Relaxed structures from a DFT study of Au on Hf's site in HfZrO4 (Cmmm)

They can include metastable forms and reference structures, such as a clean host or a free molecule. Learned potentials proposed many of the starting structures, and made any amorphous part.

A periodic cell (AuHf11O48Zr12, charge -1), relaxed in r2SCAN:
72
Lattice="6.855 -6.8707 0 -6.855 -6.8707 0 0 0 -9.7154" pbc="T T T"
O -1.349 -10.296 -9.711
O 1.35 -10.295 -9.71
O -4.817 -6.871 -9.714
O 2.108 -6.872 -9.714
Zr 0 -10.272 -8.083
O -3.434 -8.974 -8.113
O 3.438 -8.974 -8.113
O 0 -8.145 -8.095
Zr -3.453 -6.861 -8.09
Zr 3.459 -6.861 -8.091
O 0 -5.528 -8.102
O -3.445 -4.748 -8.083
O 3.448 -4.748 -8.082
Zr 0 -3.424 -8.112
O -0.001 -1.282 -8.138
O -0.003 -12.183 -7.684
Hf 0.002 -13.727 -6.484
Hf -3.418 -10.273 -6.475
Hf 3.419 -10.274 -6.475
O -4.762 -6.915 -6.468
O -2.086 -6.87 -6.488
Hf 0.002 -6.87 -6.472
O 2.089 -6.869 -6.488
O 4.764 -6.915 -6.468
O -1.344 -3.413 -6.494
O 1.345 -3.412 -6.494
O -1.37 -10.157 -6.434
O 1.371 -10.159 -6.435
O 0.002 -12.406 -4.854
Zr 0.001 -10.327 -4.862
Zr -3.418 -6.871 -4.858
Zr 3.421 -6.872 -4.859
O 0 -5.56 -4.87
O -3.456 -4.761 -4.889
O 3.461 -4.762 -4.89
Zr 0 -3.421 -4.854
O -0.001 -1.337 -4.86
O -3.459 -8.982 -4.826
O 3.459 -8.982 -4.826
O 0 -8.184 -4.846
O -1.369 -3.582 -3.279
O 1.371 -3.587 -3.283
O -1.344 -10.331 -3.222
O 1.345 -10.33 -3.223
O -2.088 -6.875 -3.227
Hf -0.001 -6.877 -3.243
O 2.088 -6.875 -3.229
O -4.763 -6.828 -3.249
O 4.765 -6.831 -3.247
Hf -3.417 -3.469 -3.241
Hf 3.42 -3.47 -3.241
Hf -0.001 -0.019 -3.235
O 0.012 -1.56 -2.029
O 0.001 -12.461 -1.579
Zr 0.002 -10.325 -1.605
O -3.447 -8.995 -1.634
O 3.447 -8.995 -1.633
O 0.001 -8.216 -1.613
Zr -3.459 -6.882 -1.626
Zr 3.453 -6.883 -1.628
O 0.003 -5.6 -1.621
O -3.438 -4.769 -1.603
O 3.437 -4.77 -1.603
Zr 0.002 -3.473 -1.632
O -2.107 -6.872 -0.001
Hf 0 -6.872 -0.001
O 4.817 -6.871 -0.002
Hf -3.427 -3.437 -0.001
O -1.349 -3.448 -0.007
O 1.351 -3.45 -0.004
Hf 3.429 -3.437 -0.001
Au 0 -0.001 -0.001

A periodic cell (AuHf11O48Zr12, charge -1, atomic moments summing to 1.9 μB), relaxed in r2SCAN:
72
Lattice="6.855 -6.8707 0 -6.855 -6.8707 0 0 0 -9.7154" pbc="T T T"
Zr -0.008 -10.307 -8.109
O -3.432 -8.986 -8.103
O 3.422 -8.986 -8.103
O -0.008 -8.185 -8.103
Zr -3.447 -6.87 -8.107
Zr 3.439 -6.87 -8.106
O -0.007 -5.555 -8.102
O -3.432 -4.754 -8.102
O 3.421 -4.754 -8.101
Zr -0.008 -3.433 -8.108
O -0.01 -12.353 -7.99
O -0.011 -1.385 -7.997
O -1.358 -10.275 -6.478
O 1.345 -10.274 -6.479
Hf 3.42 -10.304 -6.486
O -4.772 -6.873 -6.479
O -2.085 -6.87 -6.48
Hf -0.006 -6.871 -6.488
O 2.072 -6.871 -6.482
O 4.759 -6.872 -6.478
Hf 6.849 -6.872 -6.492
O -1.358 -3.462 -6.478
O 1.345 -3.462 -6.479
Hf 3.421 -3.434 -6.486
O -0.006 -12.408 -4.869
Zr -0.006 -10.309 -4.867
O -3.448 -8.983 -4.865
O 3.436 -8.983 -4.865
O -0.006 -8.19 -4.866
Zr -3.426 -6.87 -4.866
Zr 3.413 -6.87 -4.866
O -0.006 -5.551 -4.867
O -3.449 -4.758 -4.868
O 3.435 -4.758 -4.867
Zr -0.007 -3.432 -4.866
O -0.007 -1.333 -4.865
O -1.358 -10.279 -3.254
O 1.345 -10.278 -3.255
O -4.773 -6.868 -3.255
O -2.085 -6.87 -3.251
O 2.071 -6.87 -3.253
O 4.759 -6.867 -3.254
O -1.358 -3.467 -3.254
O 1.345 -3.466 -3.255
Hf 3.422 -10.307 -3.247
Hf -0.008 -6.87 -3.245
Hf 6.847 -6.868 -3.24
Hf 3.421 -3.436 -3.247
O -0.003 -12.355 -1.737
O -0.004 -1.388 -1.744
Zr -0.005 -10.307 -1.625
O -3.434 -8.986 -1.631
O 3.419 -8.987 -1.631
O -0.005 -8.186 -1.63
Zr -3.452 -6.87 -1.626
Zr 3.433 -6.871 -1.626
O -0.005 -5.556 -1.63
O -3.434 -4.755 -1.63
O 3.418 -4.755 -1.63
Zr -0.006 -3.434 -1.623
O -1.356 -10.296 -0.01
O 1.343 -10.295 -0.008
Hf 3.421 -10.305 -0.009
O -4.731 -6.871 -0.007
O -2.086 -6.87 -0.01
Hf -0.006 -6.87 -0.009
O 2.072 -6.87 -0.007
O 4.717 -6.87 -0.011
Au 6.848 -6.87 -0.01
O -1.356 -3.445 -0.01
O 1.343 -3.445 -0.007
Hf 3.421 -3.435 -0.009

A periodic cell (AuHf11O48Zr12, charge +1), relaxed in r2SCAN:
72
Lattice="6.855 -6.8707 0 -6.855 -6.8707 0 0 0 -9.7154" pbc="T T T"
O 1.35 -10.309 -9.714
O -4.832 -6.892 -9.714
O 2.114 -6.879 -9.714
O 0.009 -12.459 -8.147
Zr 0.004 -10.29 -8.107
O -3.413 -8.992 -8.094
O 3.429 -8.99 -8.096
O 0.005 -8.201 -8.099
Zr -3.427 -6.881 -8.079
Zr 3.442 -6.88 -8.077
O 0.004 -5.558 -8.099
O -3.418 -4.769 -8.095
O 3.426 -4.769 -8.096
Zr 0.003 -3.463 -8.109
O -0.005 -1.3 -8.148
O -1.334 -10.351 -6.484
O 1.343 -10.349 -6.485
O -4.775 -6.882 -6.471
O -2.077 -6.88 -6.486
Hf 0.006 -6.88 -6.472
O 2.089 -6.881 -6.488
O 4.786 -6.875 -6.468
Hf -3.424 -3.444 -6.479
O -1.335 -3.412 -6.483
O 1.344 -3.412 -6.485
Hf 3.433 -3.446 -6.479
Hf 0.006 -0.009 -6.463
O 0.007 -12.438 -4.856
Zr 0.006 -10.318 -4.857
O -3.402 -8.992 -4.858
O 3.412 -8.991 -4.858
O 0.005 -8.203 -4.858
Zr -3.419 -6.881 -4.857
Zr 3.429 -6.88 -4.858
O 0.007 -5.556 -4.857
O -3.404 -4.769 -4.858
O 3.41 -4.77 -4.857
Zr 0.006 -3.445 -4.858
O 0.006 -1.324 -4.859
Hf 0.004 -0.011 -3.252
O -1.334 -10.349 -3.23
O 1.343 -10.349 -3.23
O -4.775 -6.884 -3.246
O -2.078 -6.88 -3.228
Hf 0.005 -6.881 -3.243
O 2.088 -6.881 -3.228
O 4.785 -6.879 -3.244
Hf -3.424 -3.444 -3.236
O -1.335 -3.413 -3.232
O 1.345 -3.41 -3.231
Hf 3.434 -3.445 -3.236
O 0.014 -12.462 -1.566
Zr 0.006 -10.292 -1.607
O -3.413 -8.991 -1.62
O 3.427 -8.991 -1.619
O 0.005 -8.201 -1.616
Zr -3.43 -6.88 -1.637
Zr 3.439 -6.88 -1.637
O 0.006 -5.558 -1.616
O -3.419 -4.77 -1.62
O 3.424 -4.769 -1.62
Zr 0.004 -3.465 -1.608
O 0.003 -1.303 -1.569
O -1.339 -10.314 0
O -2.102 -6.879 -0.001
Hf 0.007 -6.877 0
O 4.845 -6.875 -0.002
O -1.34 -3.454 -0.001
Hf -3.424 -3.445 0
O 1.349 -3.448 0.001
Hf 3.433 -3.446 0
Au 0.007 -0.01 -0.005

A periodic cell (AuHf11O48Zr12, charge -3), relaxed in r2SCAN:
72
Lattice="6.855 -6.8707 0 -6.855 -6.8707 0 0 0 -9.7154" pbc="T T T"
O 2.059 -6.872 -9.714
O 1.386 -3.654 -9.714
Zr 0.005 -10.352 -8.099
O -3.48 -8.982 -8.114
O 3.494 -8.982 -8.113
O 0.004 -8.183 -8.088
Zr -3.463 -6.852 -8.128
Zr 3.477 -6.851 -8.124
O 0.003 -5.577 -8.079
O -3.451 -4.736 -8.065
O 3.463 -4.735 -8.065
Zr 0.005 -3.483 -8.103
O 0.005 -12.286 -7.884
O -0.013 -1.492 -7.708
Hf 0.006 -13.658 -6.487
Hf -3.428 -10.28 -6.475
Hf 3.441 -10.281 -6.475
O -1.361 -10.203 -6.455
O 1.372 -10.201 -6.456
O -2.07 -6.87 -6.467
Hf 0.005 -6.863 -6.475
O 2.08 -6.872 -6.467
O -4.75 -6.847 -6.463
O 4.76 -6.84 -6.458
O -1.353 -3.542 -6.458
O 1.364 -3.535 -6.462
O 0.006 -12.354 -4.858
Zr 0.006 -10.264 -4.858
O -3.478 -8.962 -4.858
O 3.49 -8.962 -4.857
O 0.004 -8.177 -4.858
Zr -3.406 -6.844 -4.859
Zr 3.414 -6.843 -4.857
O 0.008 -5.549 -4.857
O -3.463 -4.734 -4.857
O 3.47 -4.734 -4.858
Zr 0.006 -3.38 -4.858
O 0.006 -1.323 -4.857
O -1.36 -10.203 -3.26
O 1.372 -10.201 -3.26
O -4.749 -6.844 -3.255
O 4.761 -6.842 -3.254
O -1.353 -3.539 -3.255
O 1.365 -3.538 -3.254
Hf 0.005 -13.658 -3.228
Hf -3.428 -10.28 -3.241
Hf 3.44 -10.28 -3.24
O -2.071 -6.871 -3.249
Hf 0.005 -6.864 -3.24
O 2.08 -6.872 -3.247
O 0.008 -1.491 -2.006
O 0.008 -12.285 -1.832
O 3.462 -4.735 -1.65
Zr 0.006 -10.352 -1.616
O -3.481 -8.982 -1.602
O 3.492 -8.981 -1.601
O 0.005 -8.183 -1.627
Zr -3.466 -6.852 -1.589
Zr 3.474 -6.851 -1.589
O 0.005 -5.577 -1.636
O -3.452 -4.736 -1.65
Zr 0.008 -3.483 -1.613
O -1.35 -10.273 0
O 1.362 -10.271 0
O -2.048 -6.873 -0.001
Hf 0.006 -6.909 0
O -4.634 -6.764 0
O 4.645 -6.761 0
O -1.376 -3.652 -0.001
Hf -3.427 -3.462 0.001
Hf 3.439 -3.462 0
Au 0.003 -1.034 0.001

A periodic cell (AuHf11O48Zr12, charge -2, atomic moments summing to 1 μB), relaxed in r2SCAN:
72
Lattice="6.855 -6.8707 0 -6.855 -6.8707 0 0 0 -9.7154" pbc="T T T"
Zr 0 -10.278 -8.095
O -3.437 -8.982 -8.107
O 3.439 -8.982 -8.106
O 0 -8.154 -8.091
Zr -3.451 -6.864 -8.104
Zr 3.456 -6.864 -8.103
O 0 -5.545 -8.096
O -3.443 -4.747 -8.085
O 3.445 -4.747 -8.084
Zr 0 -3.417 -8.093
O 0 -1.375 -8.005
O -0.002 -12.188 -7.695
Hf -3.421 -10.283 -6.474
Hf 3.422 -10.284 -6.474
O -4.758 -6.902 -6.47
O -2.081 -6.871 -6.474
Hf 0.001 -6.865 -6.472
O 2.083 -6.87 -6.475
O 4.76 -6.902 -6.47
O -1.352 -3.464 -6.471
O 1.354 -3.463 -6.472
Hf 0.002 -0.004 -6.493
O -1.372 -10.162 -6.442
O 1.374 -10.165 -6.443
O 0.001 -12.401 -4.852
Zr 0.001 -10.325 -4.871
O 0.001 -8.185 -4.85
Zr -3.419 -6.872 -4.858
Zr 3.421 -6.872 -4.858
O 0 -5.559 -4.866
O -3.471 -4.761 -4.881
O 3.475 -4.761 -4.881
O 0 -1.343 -4.864
O -3.473 -8.983 -4.835
O 3.473 -8.983 -4.835
Zr 0.001 -3.42 -4.845
O -1.372 -3.579 -3.273
O 1.374 -3.582 -3.275
O -1.353 -10.281 -3.244
O 1.354 -10.281 -3.245
O -2.081 -6.874 -3.241
Hf 0 -6.879 -3.244
O 2.082 -6.873 -3.242
Hf 6.855 -6.869 -3.223
O -4.758 -6.842 -3.247
O 4.759 -6.843 -3.245
Hf -3.42 -3.46 -3.242
Hf 3.423 -3.461 -3.242
O 0.006 -1.556 -2.021
O 0.002 -12.369 -1.711
Zr 0.002 -10.328 -1.623
O -3.444 -8.996 -1.632
O 3.444 -8.997 -1.632
O 0.002 -8.199 -1.62
Zr -3.455 -6.879 -1.613
Zr 3.452 -6.88 -1.612
O 0.001 -5.59 -1.625
O -3.437 -4.762 -1.61
O 3.438 -4.762 -1.609
Zr 0.001 -3.466 -1.621
O -1.351 -10.288 0
O 1.353 -10.288 0.001
O -4.724 -6.872 0.001
O -2.078 -6.872 -0.001
Hf 0.001 -6.872 -0.001
O 2.08 -6.872 0.001
O 4.725 -6.872 -0.001
O -1.351 -3.456 -0.002
O 1.353 -3.457 0
Hf -3.427 -3.436 -0.001
Hf 3.428 -3.437 -0.001
Au 0.001 -0.002 -0.001

A periodic cell (AuHf11O48Zr12, atomic moments summing to 0.9 μB), relaxed in r2SCAN:
72
Lattice="6.855 -6.8707 0 -6.855 -6.8707 0 0 0 -9.7154" pbc="T T T"
O -1.346 -10.299 -9.712
O 1.347 -10.3 -9.71
O -4.815 -6.872 -9.714
Zr 0 -10.287 -8.094
O -3.426 -8.98 -8.103
O 3.428 -8.98 -8.103
O 0 -8.17 -8.098
Zr -3.443 -6.867 -8.086
Zr 3.448 -6.868 -8.086
O 0 -5.54 -8.1
O -3.43 -4.755 -8.089
O 3.433 -4.755 -8.089
Zr 0 -3.44 -8.113
O 0 -1.291 -8.141
O -0.005 -12.331 -7.937
Hf -3.424 -10.292 -6.478
O -1.35 -10.262 -6.462
O 1.352 -10.262 -6.463
Hf 3.425 -10.292 -6.478
Hf -6.853 -6.869 -6.471
O -4.771 -6.897 -6.468
O -2.083 -6.873 -6.486
Hf 0.001 -6.873 -6.475
O 2.085 -6.872 -6.487
O 4.773 -6.898 -6.467
O -1.341 -3.407 -6.49
O 1.343 -3.408 -6.49
O 0.001 -12.415 -4.873
Zr 0.002 -10.312 -4.856
O 0.001 -8.191 -4.853
Zr -3.42 -6.871 -4.857
Zr 3.422 -6.873 -4.858
O 0.001 -5.553 -4.863
O -3.426 -4.76 -4.873
O 3.429 -4.761 -4.872
Zr 0 -3.433 -4.86
O -3.427 -8.983 -4.843
O 3.428 -8.984 -4.843
O 0 -1.329 -4.842
O -1.35 -3.482 -3.253
O 1.352 -3.482 -3.255
O -1.341 -10.336 -3.226
O 1.343 -10.337 -3.226
O -2.084 -6.872 -3.229
Hf 0 -6.871 -3.241
O 2.085 -6.872 -3.23
O -4.771 -6.846 -3.249
O 4.773 -6.847 -3.248
Hf -3.423 -3.452 -3.238
Hf 3.425 -3.452 -3.238
Hf 0 -0.004 -3.244
O 0.007 -1.413 -1.778
O 0.002 -12.453 -1.575
Zr 0.002 -10.304 -1.603
O -3.432 -8.989 -1.627
O 3.432 -8.989 -1.627
O 0.001 -8.204 -1.616
Zr -3.447 -6.876 -1.63
Zr 3.445 -6.877 -1.63
O 0.002 -5.573 -1.618
O -3.427 -4.764 -1.613
O 3.427 -4.764 -1.613
Zr 0.001 -3.457 -1.623
O -2.104 -6.872 -0.001
Hf 0.001 -6.872 -0.001
O 2.106 -6.872 0.001
O 4.817 -6.873 -0.002
Hf -3.427 -3.437 -0.001
O -1.346 -3.444 -0.006
O 1.347 -3.445 -0.004
Hf 3.428 -3.437 -0.001
Au 0.001 -0.001 -0.001

A periodic cell (AuHf11O48Zr12, charge -2, atomic moments summing to 1 μB), relaxed in r2SCAN:
72
Lattice="6.855 -6.8707 0 -6.855 -6.8707 0 0 0 -9.7154" pbc="T T T"
Zr 0.005 -10.312 -8.09
O -3.443 -8.996 -8.095
O 3.453 -8.996 -8.095
O 0.005 -8.182 -8.093
Zr -3.455 -6.879 -8.101
Zr 3.466 -6.879 -8.1
O 0.005 -5.579 -8.096
O -3.442 -4.764 -8.097
O 3.453 -4.764 -8.097
Zr 0.004 -3.447 -8.095
O 0.004 -12.278 -7.84
O 0.005 -1.48 -7.834
O -1.359 -10.224 -6.455
O 1.37 -10.225 -6.456
Hf -6.849 -6.874 -6.486
O -4.752 -6.88 -6.466
O -2.079 -6.88 -6.481
Hf 0.005 -6.878 -6.476
O 2.089 -6.879 -6.482
O 4.763 -6.88 -6.465
O -1.357 -3.537 -6.456
O 1.368 -3.537 -6.457
Hf -3.422 -3.446 -6.473
Hf 3.432 -3.446 -6.473
O 0.005 -12.403 -4.857
Zr 0.005 -10.321 -4.857
O -3.467 -8.991 -4.857
O 3.477 -8.991 -4.858
O 0.005 -8.191 -4.858
Zr -3.409 -6.882 -4.857
Zr 3.42 -6.882 -4.858
O 0.005 -5.569 -4.858
O -3.465 -4.771 -4.858
O 3.476 -4.772 -4.858
Zr 0.006 -3.429 -4.857
O 0.006 -1.354 -4.858
O -1.359 -10.226 -3.259
O 1.37 -10.225 -3.259
O -1.358 -3.538 -3.259
O 1.369 -3.54 -3.259
O -4.753 -6.879 -3.25
O -2.079 -6.88 -3.233
Hf 0.005 -6.878 -3.239
O 2.089 -6.879 -3.234
O 4.763 -6.88 -3.249
Hf -3.421 -3.446 -3.242
Hf 3.432 -3.447 -3.242
Hf 0.005 -0.004 -3.229
O 0.006 -12.281 -1.871
O 0.007 -1.484 -1.885
Zr 0.006 -10.313 -1.625
O -3.443 -8.996 -1.62
O 3.453 -8.997 -1.62
O 0.006 -8.183 -1.622
Zr -3.456 -6.879 -1.615
Zr 3.464 -6.88 -1.614
O 0.005 -5.58 -1.619
O -3.442 -4.764 -1.618
O 3.452 -4.765 -1.618
Zr 0.006 -3.448 -1.621
O -1.347 -10.288 0
O 1.357 -10.289 0.001
O -4.751 -6.882 0.001
O -2.085 -6.883 0
Hf 0.005 -6.884 0
O 2.095 -6.884 0.001
O 4.76 -6.883 -0.001
O -1.348 -3.468 0
O 1.359 -3.469 0.001
Hf -3.424 -3.442 0
Hf 3.434 -3.442 0
Au 0.007 -0.017 -0.001

A periodic cell (AuHf11O48Zr12, charge -3), relaxed in r2SCAN:
72
Lattice="6.855 -6.8707 0 -6.855 -6.8707 0 0 0 -9.7154" pbc="T T T"
Zr 0.002 -10.318 -8.085
O -3.445 -9.016 -8.099
O 3.46 -9.018 -8.1
O 0.004 -8.194 -8.097
Zr -3.451 -6.9 -8.114
Zr 3.479 -6.899 -8.116
O 0.006 -5.602 -8.092
O -3.444 -4.777 -8.095
O 3.461 -4.777 -8.094
Zr 0.006 -3.467 -8.094
O -0.019 -12.232 -7.726
O 0.002 -1.557 -7.749
O -4.746 -6.893 -6.472
O -2.071 -6.896 -6.47
Hf 0.012 -6.9 -6.472
O 2.09 -6.896 -6.476
O 4.757 -6.903 -6.465
Hf -3.421 -3.461 -6.472
Hf 3.43 -3.46 -6.473
Hf 0.009 -0.034 -6.496
O -1.368 -10.191 -6.443
O 1.378 -10.203 -6.45
O -1.366 -3.594 -6.446
O 1.377 -3.591 -6.448
O 0.008 -12.419 -4.861
Zr 0.005 -10.36 -4.859
O -3.492 -9.005 -4.861
O 3.499 -9.006 -4.861
O 0.012 -8.204 -4.859
Zr -3.414 -6.897 -4.862
Zr 3.42 -6.896 -4.859
O 0.008 -5.591 -4.859
O -3.49 -4.787 -4.858
O 3.502 -4.785 -4.859
Zr 0.007 -3.442 -4.859
O 0.004 -1.379 -4.86
O -1.368 -10.193 -3.275
O 1.379 -10.197 -3.272
O 4.757 -6.901 -3.252
O -1.366 -3.589 -3.274
O 1.378 -3.588 -3.272
O -4.747 -6.9 -3.25
O -2.074 -6.896 -3.249
Hf 0.007 -6.898 -3.245
O 2.087 -6.895 -3.244
Hf -3.419 -3.458 -3.247
Hf 3.432 -3.459 -3.247
Hf 0.004 -0.036 -3.225
O -0.002 -12.229 -2.001
O 0.002 -1.552 -1.963
Zr 0.007 -10.317 -1.636
O -3.447 -9.016 -1.62
O 3.458 -9.017 -1.62
O 0.007 -8.195 -1.623
Zr -3.457 -6.9 -1.608
Zr 3.471 -6.898 -1.605
O 0.008 -5.6 -1.627
O -3.447 -4.778 -1.627
O 3.458 -4.777 -1.625
Zr 0.008 -3.465 -1.629
Au 0.016 -13.674 0
O -1.347 -10.301 -0.004
O 1.361 -10.307 -0.001
O -4.671 -6.882 -0.001
O -2.06 -6.897 -0.003
Hf 0.009 -6.889 -0.004
O 2.076 -6.899 -0.001
O 4.693 -6.883 -0.005
Hf -3.417 -3.466 -0.004
O -1.348 -3.497 -0.003
O 1.362 -3.494 -0.003
Hf 3.435 -3.466 -0.002

A periodic cell (AuHf23O96Zr24, charge -1), relaxed in r2SCAN:
144
Lattice="-13.71 0 0 -6.855 -6.8707 9.7154 -6.855 6.8707 9.7154" pbc="T T T"
O -11.671 0 0.001
O -8.961 -0.001 0
Hf -6.855 0 0
O -4.748 0 0.001
O -2.038 0 0
Au 0 0 0
Zr -10.312 0.004 1.628
Zr -3.395 0.005 1.628
Hf -13.709 0.03 3.247
O -8.941 -0.009 3.228
Hf -6.854 -0.015 3.238
O -4.768 -0.009 3.228
O -15.796 -0.049 3.255
O -11.623 -0.048 3.255
O -6.855 1.288 4.839
O -17.093 2.105 4.837
O -10.325 2.105 4.838
Zr -13.71 -3.411 4.857
O -10.272 -2.119 4.867
O -3.438 -2.119 4.867
O -13.71 -1.319 4.902
O -6.854 -1.35 4.851
Zr -10.278 -0.003 4.858
Zr -3.431 -0.003 4.857
O -13.709 1.343 4.906
Zr -6.855 3.422 4.868
O -8.226 3.283 6.431
O -5.482 3.28 6.43
O -8.196 -3.475 6.487
O -5.513 -3.475 6.487
Hf -17.139 -3.446 6.48
O -15.059 -3.438 6.481
O -12.36 -3.439 6.481
Hf -10.28 -3.445 6.48
O -15.797 -0.003 6.484
Hf -13.71 0.008 6.483
O -11.623 -0.003 6.483
O -8.937 -0.014 6.477
Hf -6.855 -0.022 6.473
O -4.773 -0.013 6.477
Hf -17.141 3.414 6.471
Hf -10.279 3.414 6.471
O -15.054 3.454 6.484
O -12.365 3.454 6.484
O -6.849 5.311 7.67
O -6.855 -5.604 8.12
O -13.709 -5.542 8.11
O -17.137 -4.76 8.104
O -10.282 -4.76 8.104
Zr -6.854 -3.465 8.123
Zr -13.709 -3.434 8.099
O -17.141 -2.12 8.1
O -10.279 -2.12 8.1
O -6.854 -1.356 8.102
O -13.709 -1.323 8.106
Zr -17.139 -0.006 8.098
Zr -10.28 -0.006 8.098
O -13.71 1.329 8.108
O -6.855 1.267 8.082
O -17.124 2.105 8.104
O -10.295 2.105 8.104
Zr -13.71 3.443 8.09
Zr -6.854 3.399 8.07
O -17.163 4.753 8.08
O -10.258 4.753 8.08
O -13.709 5.559 8.098
O -19.219 -3.438 9.728
Hf -17.139 -3.441 9.723
O -15.057 -3.445 9.716
O -12.362 -3.446 9.717
Hf -10.28 -3.441 9.723
O -8.2 -3.437 9.727
O -18.483 0 9.716
O -15.791 -0.001 9.716
Hf -13.71 0 9.716
O -11.628 0 9.716
O -8.936 0 9.716
Hf -6.854 -0.001 9.716
O -19.219 3.436 9.705
Hf -17.139 3.441 9.709
O -15.057 3.445 9.715
O -12.362 3.445 9.715
Hf -10.28 3.441 9.709
O -8.2 3.437 9.703
O -13.71 -5.559 11.334
Zr -13.71 -3.443 11.341
O -17.124 -2.105 11.327
O -10.295 -2.105 11.327
O -20.564 -1.268 11.349
O -13.709 -1.33 11.323
Zr -17.139 0.006 11.334
Zr -10.28 0.006 11.333
O -13.71 1.323 11.326
O -20.565 1.356 11.33
O -17.14 2.119 11.332
O -10.278 2.119 11.332
Zr -13.71 3.433 11.332
Zr -20.565 3.463 11.309
O -17.137 4.759 11.328
O -10.282 4.76 11.328
O -13.71 5.541 11.321
O -20.565 5.603 11.311
O -17.162 -4.754 11.352
O -10.257 -4.753 11.352
Zr -20.565 -3.4 11.361
O -20.567 -5.311 11.762
O -15.054 -3.454 12.948
O -12.365 -3.454 12.948
O -15.796 0.002 12.948
Hf -13.709 -0.009 12.948
O -11.623 0.002 12.948
O -21.906 3.475 12.945
O -19.223 3.474 12.945
Hf -17.141 -3.415 12.96
Hf -10.279 -3.415 12.96
O -21.937 -3.281 13.001
O -19.193 -3.283 13.001
O -22.646 0.013 12.955
Hf -20.564 0.021 12.958
O -18.483 0.013 12.955
Hf -17.139 3.445 12.951
O -15.059 3.438 12.95
O -12.36 3.438 12.95
Hf -10.28 3.445 12.951
O -13.71 -1.344 14.526
O -13.71 1.319 14.53
Zr -20.565 -3.424 14.564
O -17.094 -2.105 14.594
O -10.325 -2.105 14.594
O -20.564 -1.288 14.593
Zr -23.987 0.003 14.574
Zr -17.141 0.002 14.573
O -20.565 1.349 14.581
O -23.981 2.118 14.564
O -17.147 2.118 14.565
Zr -13.71 3.41 14.575
O -22.652 0.008 16.204
Hf -20.565 0.015 16.193
O -18.478 0.009 16.203
O -15.796 0.046 16.177
Hf -13.71 -0.031 16.184
O -11.623 0.049 16.176
Zr -24.025 -0.005 17.804
Zr -17.108 -0.005 17.804

A periodic cell (AuHf23O96Zr24, charge +1), relaxed in r2SCAN:
144
Lattice="-13.71 0 0 -6.855 -6.8707 9.7154 -6.855 6.8707 9.7154" pbc="T T T"
O -11.696 -0.001 0.001
O -8.97 0.001 0
Hf -6.855 0 0
O -4.741 0 0
Au -0.001 0.001 0
Zr -10.287 0.001 1.641
Zr -3.421 0 1.641
O -15.784 0.001 3.243
O -11.637 0 3.242
O -8.943 0 3.233
Hf -6.855 0 3.232
O -4.767 0 3.232
Hf -13.71 0.001 3.261
O -13.711 -1.318 4.847
O -13.71 1.319 4.847
Zr -6.856 -3.434 4.863
O -10.278 -2.112 4.862
O -3.434 -2.112 4.862
O -6.855 -1.323 4.856
Zr -17.138 0 4.868
Zr -10.283 0 4.868
O -6.855 1.324 4.856
O -10.278 2.112 4.862
O -3.434 2.113 4.862
Zr -6.855 3.435 4.863
O -8.196 -3.463 6.491
O -5.515 -3.463 6.491
Hf -17.136 -3.439 6.478
O -15.054 -3.434 6.472
O -12.367 -3.434 6.472
Hf -10.285 -3.439 6.478
O -15.791 0 6.479
Hf -13.711 0 6.484
O -11.63 0 6.479
O -8.935 0 6.479
Hf -6.856 0.001 6.466
O -4.776 0 6.479
Hf -17.136 3.44 6.478
O -15.054 3.435 6.472
O -12.367 3.435 6.472
Hf -10.285 3.44 6.478
O -8.196 3.464 6.491
O -5.515 3.464 6.491
O -13.71 -5.55 8.1
O -6.851 -5.578 8.144
O -17.136 -4.763 8.097
O -10.287 -4.763 8.096
Zr -13.71 -3.434 8.095
Zr -6.855 -3.409 8.11
O -17.139 -2.114 8.096
O -10.282 -2.114 8.096
O -13.71 -1.321 8.094
O -6.855 -1.324 8.096
Zr -17.137 0 8.1
Zr -10.284 0 8.1
O -13.71 1.322 8.094
O -6.855 1.325 8.095
O -17.139 2.115 8.096
O -10.283 2.115 8.096
Zr -13.71 3.435 8.095
Zr -6.856 3.411 8.11
O -17.135 4.764 8.096
O -10.286 4.763 8.097
O -13.71 5.551 8.1
O -6.856 5.579 8.144
O -8.87 -6.868 9.714
O -19.221 -3.425 9.716
Hf -17.133 -3.438 9.715
O -15.055 -3.435 9.715
O -12.366 -3.435 9.716
Hf -10.288 -3.439 9.715
O -8.2 -3.427 9.715
O -18.488 0.001 9.715
O -15.792 0 9.715
Hf -13.71 0 9.715
O -11.629 0 9.715
O -8.932 0.001 9.715
Hf -6.855 0.001 9.716
O -19.221 3.428 9.716
Hf -17.133 3.44 9.715
O -15.055 3.436 9.715
O -12.366 3.435 9.716
Hf -10.288 3.439 9.715
O -8.2 3.426 9.715
O -20.564 -5.578 11.287
O -13.711 -5.55 11.331
O -17.136 -4.763 11.334
O -10.286 -4.763 11.334
Zr -20.565 -3.409 11.321
Zr -13.711 -3.434 11.336
O -17.138 -2.114 11.335
O -10.282 -2.114 11.335
O -20.565 -1.324 11.335
O -13.71 -1.321 11.336
Zr -17.137 0 11.331
Zr -10.283 0 11.331
O -20.565 1.325 11.335
O -13.711 1.322 11.336
O -17.139 2.115 11.335
O -10.282 2.115 11.335
Zr -20.566 3.411 11.321
Zr -13.711 3.435 11.336
O -17.134 4.763 11.335
O -10.284 4.764 11.334
O -20.569 5.579 11.287
O -13.711 5.551 11.331
O -21.906 -3.463 12.939
O -19.225 -3.463 12.94
Hf -13.71 0 12.947
O -21.906 3.463 12.94
O -19.225 3.463 12.94
Hf -17.136 -3.439 12.953
O -15.054 -3.434 12.959
O -12.367 -3.434 12.959
Hf -10.285 -3.439 12.953
O -22.644 0 12.952
Hf -20.565 0.001 12.964
O -18.486 0.001 12.952
O -15.791 0 12.952
O -11.63 0 12.952
Hf -17.136 3.44 12.953
O -15.054 3.435 12.959
O -12.367 3.435 12.959
Hf -10.285 3.439 12.953
Zr -20.565 -3.434 14.568
O -23.987 -2.112 14.569
O -17.143 -2.112 14.569
O -20.565 -1.323 14.575
O -13.711 -1.318 14.584
Zr -17.138 0 14.563
Zr -10.283 0 14.563
O -20.565 1.324 14.575
O -13.71 1.319 14.584
O -23.987 2.113 14.569
O -17.143 2.112 14.569
Zr -20.565 3.435 14.568
O -22.654 0.001 16.199
Hf -20.566 0 16.199
O -18.477 0 16.198
O -15.784 0.001 16.189
Hf -13.711 0.001 16.169
O -11.637 0 16.188
Zr -24 0.001 17.79
Zr -17.133 0 17.79
